In2H2ClF3 (Fmmm)

In2H2ClF3 was modelled from ScHF2 (Amm2; itself made from ScF3 by substitution) by replacing Sc by In, then replacing 25% of the F by Cl in an ordered pattern.

GPAW relaxed the cell in PBE, with GPAW's PBE PAW data sets, plane waves to 600 eV, Gaussian smearing of 0.02 eV. That geometry also served for the hybrid HSE06+D3(BJ) (VASP). A copy was also relaxed with the machine-learned potential PET-MAD-S 1.6.

Computing times, on virtual CPUs of a shared server
Method | k-points | One run
PBE (GPAW) | 6×6×6 | 2.6 min on 2 CPUs
HSE06+D3(BJ) (VASP) | 3×3×3 | not given
PET-MAD-S 1.6 | n/a | under 1 s on 1 CPU
One run is the wall time to compute the 8-atom cell from scratch, at fixed geometry with those k-points, plus any analysis of its bands, orbitals and charges, which differs between methods.

A machine-learned potential finds that this structure, once disturbed, distorts and gains at least 20 meV per atom.

The crystal is orthorhombic (Fmmm). Its primitive cell in extended XYZ format, in Å:
8
Lattice="3.7056 -3.0058 -3.0058 3.7056 3.3233 -3.3233 3.7056 3.0058 3.0058" pbc="T T T"
H 5.558 0 0
H 1.853 0 0
Cl 3.706 1.662 -1.662
F 7.411 1.662 -1.662
F 3.706 1.503 1.503
F 3.706 -1.503 -1.503
In 7.411 0.136 -0.136
In 7.411 3.188 -3.188

In has 1 Cl at 2.54, 3 F at 2.13 to 2.16 and 2 H at 1.86 Å.

Property | PBE | HSE06+D3(BJ) | PET-MAD-S 1.6
Band gap (eV) | 0.16 | 1.39 | n/a
Formation energy (eV/atom) | −1.279 | n/a | −1.478
Volume per atom (Å³) | 18.51 | n/a | 17.92
Bulk modulus (GPa) | n/a | n/a | 66

The PBE gap is so narrow that the bands may be crossed or inverted.

At 0 K, local-orbital PBEsol in the program SIESTA finds it unstable, with imaginary vibration at the zone centre (down to 144i cm⁻¹).